Relaxed structures: Ca3Ni4Cu4

In Ca3Ni4Cu4, one Cu atom in 12 was replaced by Fe or Ag. All runs used one cell of 33 atoms, in which the atoms and the lattice relaxed.

Ca3Ni4Cu4 (I-42m), relaxed in r2SCAN:
{"group": "I-42m", "cell": {"a": 7.201, "c": 7.193}, "sites": [["Ca", "2b", 0, 0, 0.5], ["Ca", "4c", 0, 0.5, 0], ["Cu", "8i", 0.1981, 0.1981, 0.1982], ["Ni", "8i", 0.1173, 0.1173, 0.8826]]}

Ca3Ni4Cu4 (I-42m), relaxed in PBEsol:
{"group": "I-42m", "cell": {"a": 7.166, "c": 7.159}, "sites": [["Ca", "2b", 0, 0, 0.5], ["Ca", "4c", 0, 0.5, 0], ["Cu", "8i", 0.1982, 0.1982, 0.1982], ["Ni", "8i", 0.1174, 0.1174, 0.8825]]}

Ca3Ni4Cu4 (I-42m), relaxed in r2SCAN+rVV10:
{"group": "I-42m", "cell": {"a": 7.171, "c": 7.164}, "sites": [["Ca", "2b", 0, 0, 0.5], ["Ca", "4c", 0, 0.5, 0], ["Cu", "8i", 0.1981, 0.1981, 0.1982], ["Ni", "8i", 0.1175, 0.1175, 0.8824]]}

Fe substituting for Cu in Ca3Ni4Cu4 (I-42m), 1 in 12, spin-polarized, relaxed in r2SCAN:
33
Lattice="0.0413 7.2103 -0.0416 7.2103 0.0413 0.0416 -3.6469 3.6469 -10.849" pbc="T T T"
Ni -2.771 10.022 -10.031
Ni 2.687 4.565 -9.937
Cu -2.251 5.103 -9.413
Cu 2.149 9.502 -9.413
Cu -1.421 8.672 -8.692
Fe 1.396 5.856 -8.637
Ni -0.81 6.352 -8.137
Ni 0.9 8.062 -8.137
Ca -0.053 3.585 -7.182
Ca 3.584 3.667 -7.193
Ca 3.667 7.305 -7.182
Ni 0.907 6.344 -6.431
Ni -0.799 8.051 -6.429
Cu -1.401 5.798 -5.814
Cu 1.453 8.653 -5.814
Cu 5.043 2.209 -5.024
Cu 2.19 5.062 -5.031
Ni 2.768 2.779 -4.458
Ni 4.473 4.483 -4.458
Ca 0.009 3.62 -3.612
Ca 0.015 7.237 -3.641
Ca 3.631 7.242 -3.612
Ni 4.45 2.801 -2.763
Ni 2.77 4.482 -2.779
Cu 2.163 2.208 -2.177
Cu 5.043 5.088 -2.177
Cu 1.441 5.81 -1.459
Cu 5.752 1.499 -1.375
Ni 0.819 0.871 -0.838
Ni 6.381 6.432 -0.838
Ca 3.577 3.675 -0.051
Ca 3.569 0.052 0.021
Ca 7.199 3.682 0.021

Fe substituting for Cu in Ca3Ni4Cu4 (I-42m), 1 in 12, spin-polarized, relaxed in PBEsol:
33
Lattice="0.0393 7.1688 -0.0397 7.1688 0.0393 0.0397 -3.6243 3.6243 -10.7845" pbc="T T T"
Ca -0.08 3.681 -10.758
Ca 3.527 7.288 -10.758
Ni -2.757 9.965 -9.964
Ni 2.672 4.536 -9.879
Cu -2.244 5.078 -9.352
Cu 2.13 9.452 -9.352
Fe 1.394 5.814 -8.594
Cu -1.41 8.618 -8.642
Ni -0.798 6.31 -8.089
Ni 0.898 8.006 -8.089
Ca -0.04 3.565 -7.152
Ca 3.643 7.248 -7.152
Ca 3.562 3.646 -7.149
Ni 0.903 6.305 -6.399
Ni -0.796 8.004 -6.39
Cu -1.389 5.759 -5.782
Cu 1.449 8.597 -5.782
Cu 5.013 2.195 -4.999
Cu 2.172 5.036 -4.996
Ni 2.748 2.764 -4.433
Ni 4.444 4.46 -4.433
Ca 0.007 3.596 -3.592
Ca 0.014 7.194 -3.621
Ca 3.612 7.201 -3.592
Ni 2.752 4.456 -2.757
Ni 4.425 2.783 -2.747
Cu 2.151 2.193 -2.163
Cu 5.015 5.057 -2.163
Cu 5.717 1.491 -1.365
Cu 1.431 5.777 -1.447
Ni 0.814 0.869 -0.832
Ni 6.339 6.394 -0.832
Ca 3.564 3.644 -0.042

Fe substituting for Cu in Ca3Ni4Cu4 (I-42m), 1 in 12, spin-polarized, relaxed in r2SCAN+rVV10:
33
Lattice="0.0404 7.1804 -0.0409 7.1804 0.0404 0.0409 -3.6314 3.6314 -10.8032" pbc="T T T"
Ni -2.758 9.979 -9.987
Ni 2.676 4.545 -9.896
Cu -2.241 5.081 -9.373
Cu 2.139 9.462 -9.373
Cu -1.415 8.636 -8.655
Fe 1.391 5.83 -8.601
Ni -0.809 6.325 -8.102
Ni 0.896 8.03 -8.102
Ca -0.052 3.571 -7.152
Ca 3.571 3.65 -7.163
Ca 3.65 7.273 -7.152
Ni 0.903 6.318 -6.401
Ni -0.798 8.019 -6.4
Cu -1.396 5.774 -5.789
Cu 1.447 8.617 -5.789
Cu 5.022 2.199 -5.002
Cu 2.181 5.04 -5.01
Ni 2.755 2.766 -4.441
Ni 4.455 4.465 -4.441
Ca 0.009 3.605 -3.596
Ca 0.014 7.207 -3.626
Ca 3.616 7.212 -3.596
Ni 4.433 2.788 -2.75
Ni 2.757 4.464 -2.766
Cu 2.155 2.198 -2.167
Cu 5.023 5.066 -2.167
Cu 1.435 5.786 -1.454
Cu 5.728 1.493 -1.369
Ni 0.818 0.868 -0.837
Ni 6.353 6.403 -0.837
Ca 3.554 0.051 0.02
Ca 3.562 3.659 -0.05
Ca 7.17 3.666 0.02

Ag substituting for Cu in Ca3Ni4Cu4 (I-42m), 1 in 12, relaxed in r2SCAN:
33
Lattice="-0.052 7.2317 0.0493 7.2317 -0.052 -0.0493 -3.5678 3.5678 -10.791" pbc="T T T"
Ni 2.896 4.284 -10.055
Ni -2.73 9.91 -9.945
Cu -2.082 4.956 -9.386
Cu 2.224 9.262 -9.386
Ag 1.474 5.705 -8.669
Cu -1.453 8.633 -8.569
Ni -0.925 6.388 -7.976
Ni 0.792 8.105 -7.976
Ca 3.626 3.554 -7.244
Ca -0.04 3.586 -7.144
Ca 3.593 7.22 -7.144
Ni 0.787 6.393 -6.27
Ni -0.901 8.081 -6.282
Cu -1.47 5.792 -5.725
Cu 1.388 8.65 -5.725
Cu 2.181 4.999 -5.058
Cu 5.044 2.135 -5.045
Ni 2.773 2.73 -4.457
Ni 4.449 4.406 -4.457
Ca -0.001 3.605 -3.573
Ca -0.032 7.212 -3.562
Ca 3.575 7.181 -3.573
Ni 4.463 2.716 -2.764
Ni 2.759 4.421 -2.769
Cu 2.196 2.146 -2.197
Cu 5.034 4.984 -2.197
Cu 5.835 1.345 -1.502
Cu 1.428 5.752 -1.421
Ni 0.895 0.797 -0.881
Ni 6.382 6.284 -0.881
Ca -0.008 3.569 0.016
Ca 3.546 3.634 -0.015
Ca 3.61 7.188 0.016

Ag substituting for Cu in Ca3Ni4Cu4 (I-42m), 1 in 12, relaxed in PBEsol:
33
Lattice="-0.0496 7.1954 0.0476 7.1954 -0.0496 -0.0476 -3.5511 3.5511 -10.7394" pbc="T T T"
Ni 2.876 4.269 -10.001
Ni -2.715 9.861 -9.899
Cu -2.07 4.931 -9.341
Cu 2.215 9.216 -9.341
Ag 1.464 5.682 -8.628
Cu -1.448 8.594 -8.524
Ni -0.919 6.356 -7.941
Ni 0.79 8.064 -7.941
Ca 3.608 3.538 -7.21
Ca -0.039 3.571 -7.109
Ca 3.575 7.185 -7.109
Ni -0.895 8.04 -6.252
Ni 0.787 6.359 -6.244
Cu -1.462 5.764 -5.697
Cu 1.381 8.608 -5.697
Cu 5.021 2.125 -5.02
Cu 2.171 4.975 -5.036
Ni 2.76 2.716 -4.436
Ni 4.43 4.386 -4.436
Ca -0.001 3.587 -3.556
Ca 3.559 7.147 -3.556
Ca -0.029 7.175 -3.546
Ni 2.744 4.402 -2.758
Ni 4.442 2.704 -2.748
Cu 2.183 2.138 -2.185
Cu 5.008 4.963 -2.185
Cu 5.806 1.34 -1.494
Cu 1.423 5.723 -1.415
Ni 0.891 0.795 -0.877
Ni 6.351 6.255 -0.877
Ca -0.01 3.55 0.017
Ca 3.526 3.62 -0.014
Ca 3.596 7.156 0.017

Ag substituting for Cu in Ca3Ni4Cu4 (I-42m), 1 in 12, relaxed in r2SCAN+rVV10:
33
Lattice="-0.0519 7.201 0.0491 7.201 -0.0519 -0.0491 -3.5527 3.5527 -10.7466" pbc="T T T"
Ni 2.882 4.267 -10.01
Ni -2.717 9.866 -9.904
Cu -2.071 4.934 -9.347
Cu 2.215 9.22 -9.347
Ag 1.467 5.682 -8.635
Cu -1.449 8.598 -8.531
Ni -0.923 6.36 -7.945
Ni 0.789 8.072 -7.945
Ca 3.612 3.537 -7.215
Ca -0.038 3.573 -7.115
Ca 3.576 7.187 -7.115
Ni -0.899 8.048 -6.254
Ni 0.785 6.364 -6.244
Cu -1.465 5.767 -5.701
Cu 1.382 8.614 -5.701
Cu 5.024 2.126 -5.023
Cu 2.172 4.977 -5.04
Ni 2.761 2.717 -4.44
Ni 4.432 4.388 -4.44
Ca -0.001 3.59 -3.559
Ca 3.559 7.15 -3.559
Ca -0.032 7.181 -3.547
Ni 2.745 4.404 -2.758
Ni 4.445 2.704 -2.75
Cu 2.185 2.137 -2.188
Cu 5.012 4.964 -2.188
Cu 5.81 1.339 -1.495
Cu 1.422 5.727 -1.416
Ni 0.893 0.795 -0.879
Ni 6.354 6.256 -0.879
Ca -0.008 3.553 0.016
Ca 3.53 3.619 -0.014
Ca 3.596 7.157 0.016
